Relaxed structures: MgCd2ZnTe4

In MgCd2ZnTe4, every Mg atom was replaced by Be or Ca. Each began in the structure of MgCd2ZnTe4, and the atoms and the lattice relaxed within its symmetry.

MgCd2ZnTe4 (R3m), relaxed in r2SCAN (our DFT code):
{"group": "R3m", "cell": {"a": 4.536, "c": 44.714}, "sites": [["Cd", "3a", 0, 0, 0.7528], ["Cd", "3a", 0, 0, 0], ["Mg", "3a", 0, 0, 0.2476], ["Te", "3a", 0, 0, 0.0631], ["Te", "3a", 0, 0, 0.3101], ["Te", "3a", 0, 0, 0.5599], ["Te", "3a", 0, 0, 0.8162], ["Zn", "3a", 0, 0, 0.5004]]}

MgCd2ZnTe4 (R3m), relaxed in AM05 (VASP):
{"group": "R3m", "cell": {"a": 4.522, "c": 44.538}, "sites": [["Cd", "3a", 0, 0, 0.0001], ["Cd", "3a", 0, 0, 0.7527], ["Mg", "3a", 0, 0, 0.2478], ["Te", "3a", 0, 0, 0.0632], ["Te", "3a", 0, 0, 0.3105], ["Te", "3a", 0, 0, 0.5596], ["Te", "3a", 0, 0, 0.816], ["Zn", "3a", 0, 0, 0.5001]]}

MgCd2ZnTe4 (R3m), relaxed in LDA (CP2K):
{"group": "R3m", "cell": {"a": 4.473, "c": 44.107}, "sites": [["Cd", "3a", 0, 0, 0.2472], ["Cd", "3a", 0, 0, 0.9997], ["Mg", "3a", 0, 0, 0.7522], ["Te", "3a", 0, 0, 0.1839], ["Te", "3a", 0, 0, 0.4408], ["Te", "3a", 0, 0, 0.6893], ["Te", "3a", 0, 0, 0.9367], ["Zn", "3a", 0, 0, 0.5003]]}

CaCd2ZnTe4 (R3m), unstable to distortion according to a learned potential, relaxed in PBEsol (our DFT code):
{"group": "R3m", "cell": {"a": 4.54, "c": 46.263}, "sites": [["Ca", "3a", 0, 0, 0.2495], ["Cd", "3a", 0, 0, 0.0045], ["Cd", "3a", 0, 0, 0.7528], ["Te", "3a", 0, 0, 0.0649], ["Te", "3a", 0, 0, 0.3157], ["Te", "3a", 0, 0, 0.5531], ["Te", "3a", 0, 0, 0.8134], ["Zn", "3a", 0, 0, 0.4962]]}

CaCd2ZnTe4 (R3m), unstable to distortion according to a learned potential, relaxed in AM05 (VASP):
{"group": "R3m", "cell": {"a": 4.571, "c": 46.424}, "sites": [["Ca", "3a", 0, 0, 0.2493], ["Cd", "3a", 0, 0, 0.0044], ["Cd", "3a", 0, 0, 0.7526], ["Te", "3a", 0, 0, 0.0649], ["Te", "3a", 0, 0, 0.3158], ["Te", "3a", 0, 0, 0.5533], ["Te", "3a", 0, 0, 0.8134], ["Zn", "3a", 0, 0, 0.4963]]}

CaCd2ZnTe4 (R3m), unstable to distortion according to a learned potential, relaxed in LDA (CP2K):
{"group": "R3m", "cell": {"a": 4.507, "c": 45.907}, "sites": [["Ca", "3a", 0, 0, 0.2494], ["Cd", "3a", 0, 0, 0.0043], ["Cd", "3a", 0, 0, 0.7529], ["Te", "3a", 0, 0, 0.0648], ["Te", "3a", 0, 0, 0.3154], ["Te", "3a", 0, 0, 0.5533], ["Te", "3a", 0, 0, 0.8136], ["Zn", "3a", 0, 0, 0.4962]]}
